Relaxed structures: Mg2ZnS3

In Mg2ZnS3, one Zn atom in 4 was replaced by Al or Au. All runs used one cell of 24 atoms, in which the atoms and the lattice relaxed.

Mg2ZnS3 (P-3m1), relaxed in PBEsol (VASP):
{"group": "P-3m1", "cell": {"a": 3.629, "c": 8.867}, "sites": [["Mg", "2d", "1/3", "2/3", 0.8309], ["S", "1a", 0, 0, 0], ["S", "2d", "1/3", "2/3", 0.3406], ["Zn", "1b", 0, 0, 0.5]]}

Al substituting for Zn in Mg2ZnS3 (P-3m1), 1 in 4, spin-polarized, relaxed in PBEsol (VASP):
{"group": "P-3m1", "cell": {"a": 7.267, "c": 8.872}, "sites": [["Al", "1b", 0, 0, 0.5], ["Mg", "2d", "1/3", "2/3", 0.1687], ["Mg", "6i", 0.1674, 0.3348, 0.8318], ["S", "1a", 0, 0, 0], ["S", "2d", "1/3", "2/3", 0.6594], ["S", "3e", 0, 0.5, 0], ["S", "6i", 0.163, 0.3261, 0.3425], ["Zn", "3f", 0, 0.5, 0.5]]}

Au substituting for Zn in Mg2ZnS3 (P-3m1), 1 in 4, spin-polarized, relaxed in PBEsol (VASP):
{"group": "C2/m", "cell": {"a": 12.82, "b": 7.225, "c": 8.9, "beta": 91.5}, "sites": [["Au", "2a", 0, 0, 0], ["Mg", "4i", 0.1628, 0.5, 0.3401], ["Mg", "4i", 0.1656, 0, 0.3307], ["Mg", "8j", 0.0871, 0.2469, 0.6714], ["S", "2c", 0, 0, 0.5], ["S", "2d", 0, 0.5, 0.5], ["S", "4f", 0.25, 0.25, 0.5], ["S", "4i", 0.1729, 0.5, 0.8373], ["S", "4i", 0.1881, 0, 0.8316], ["S", "8j", 0.0749, 0.2508, 0.1586], ["Zn", "2b", 0, 0.5, 0], ["Zn", "4e", 0.25, 0.25, 0]]}
